Cubic Mn4Al13P4 from first principles

The starting structure is that of Cr4Al13Si4 (F-43m), with Cr replaced by Mn, and Si replaced by P.

Method
VASP relaxed the atoms and the lattice in PBE, with PBE PAW potentials (Al, P, Mn_pv), a 520 eV cutoff, Gaussian smearing of 0.1 eV and 4×4×4 k-points along the computed cell's own vectors. The spins are collinear and spin–orbit coupling is left out, so no moment has an orbital part. An atom's moment is the part within a sphere round it, so the atoms' moments needn't add up to the cell's. In a test, such moments on V to Ni lay typically 0.2 to 0.4 μB from measured ordered moments. In a test, a search of spin orders like the one below ended with antiparallel spins for three in four known antiferromagnets, and with parallel ones for seven in eight ferromagnets.

Computing times, on virtual CPUs of a shared server
Method | k-points | Work | Runs | Total CPU time
PBE (VASP) | 4×4×4 | 1 cell of 21 atoms, relaxed | 5 | 50 min
A total includes any relaxation, mostly from another method's geometry, and further runs for band edges, spin states, other properties or references, whose cells and meshes can differ.

The PBE formation energy is against the pure elements, each relaxed by the same method, and has no fitted corrections. In a test on known compounds, such values lay typically 0.05 eV per atom from measured enthalpies, and over 0.18 in one case of ten. It doesn't show whether the crystal is stable against other compounds.

Structure
The crystal is cubic, F-43m (No. 216), with a = 10.737 Å. These and the sites are of the conventional cell, and the computed one has 21 atoms.

Element | Site | Position | Spin moment in PBE (μB)
Al | 4c | 1/4, 1/4, 1/4 | −0.01
Al | 24g | 0.0582, 1/4, 3/4 | −0.01
Al | 24f | 0, 0, 0.3145 | 0.00
P | 16e | 0.1206, 0.1206, 0.1206 | −0.01
Mn | 16e | 0.0917, 0.0917, 0.9083 | 1.19

Results
Property | Method and value
Net spin moment of the 21-atom cell | PBE gives 4.95 μB
Formation energy | PBE gives −0.238 eV/atom
Volume | PBE gives 14.73 Å³ per atom

In PBE the state given has parallel spins, and no gap or one of under 0.1 eV. Its spins started with sizes of 4 μB on Mn. The crystal was first relaxed from a start with parallel spins, and two other patterns of signs were then tried at that geometry. The first state is the one given. The nearest other had antiparallel spins that cancel, and lay 64 meV per atom of Mn above it. An order that wasn't tried may lie lower. The relaxation kept the symmetry of the atoms and their starting spins. Any distortions of under 0.02 Å were then averaged out.